Relaxed structures: GeO2

In GeO2, every O atom was replaced by S, Se or Te. Each began in the structure of GeO2, and the atoms and the lattice relaxed within its symmetry.

GeO2 (P3121), relaxed in B1WC (VASP):
{"group": "P3_121", "cell": {"a": 5.001, "c": 5.665}, "sites": [["Ge", "3a", 0, 0.4526, "2/3"], ["O", "6c", 0.0976, 0.6991, 0.4247]]}

GeS2 (P3121), relaxed in HSE06 (our DFT code):
{"group": "P3_121", "cell": {"a": 5.913, "c": 7.01}, "sites": [["Ge", "3a", 0, 0.4566, "2/3"], ["S", "6c", 0.0499, 0.6826, 0.4005]]}

GeS2 (P3121), relaxed in B1WC (VASP):
{"group": "P3_121", "cell": {"a": 5.787, "c": 6.914}, "sites": [["Ge", "3a", 0, 0.4535, "2/3"], ["S", "6c", 0.0386, 0.6762, 0.3964]]}

GeSe2 (P3121), relaxed in B1WC (VASP):
{"group": "P3_121", "cell": {"a": 6.067, "c": 7.317}, "sites": [["Ge", "3a", 0, 0.4531, "2/3"], ["Se", "6c", 0.029, 0.6709, 0.3913]]}

GeSe2 (P3121), relaxed in WC (SIESTA):
{"group": "P3_121", "cell": {"a": 6.155, "c": 7.464}, "sites": [["Ge", "3a", 0, 0.4522, "2/3"], ["Se", "6c", 0.0232, 0.669, 0.389]]}

GeTe2 (P3121), unstable to distortion according to a learned potential, relaxed in HSE06 (our DFT code):
{"group": "P3_121", "cell": {"a": 6.667, "c": 8.082}, "sites": [["Ge", "3a", 0, 0.4541, "2/3"], ["Te", "6c", 0.0294, 0.6719, 0.3915]]}

GeTe2 (P3121), unstable to distortion according to a learned potential, relaxed in PBEsol (our DFT code):
{"group": "P3_121", "cell": {"a": 6.407, "c": 7.896}, "sites": [["Ge", "3a", 0, 0.4504, "2/3"], ["Te", "6c", 0.0038, 0.6601, 0.9579]]}

GeTe2 (P3121), unstable to distortion according to a learned potential, relaxed in r2SCAN (our DFT code):
{"group": "P3_121", "cell": {"a": 6.664, "c": 8.112}, "sites": [["Ge", "3a", 0, 0.452, "2/3"], ["Te", "6c", 0.0259, 0.6714, 0.3921]]}

GeTe2 (P3121), unstable to distortion according to a learned potential, relaxed in B1WC (VASP):
{"group": "P3_121", "cell": {"a": 6.454, "c": 7.936}, "sites": [["Ge", "3a", 0, 0.4509, "2/3"], ["Te", "6c", 0.0105, 0.6638, 0.3858]]}
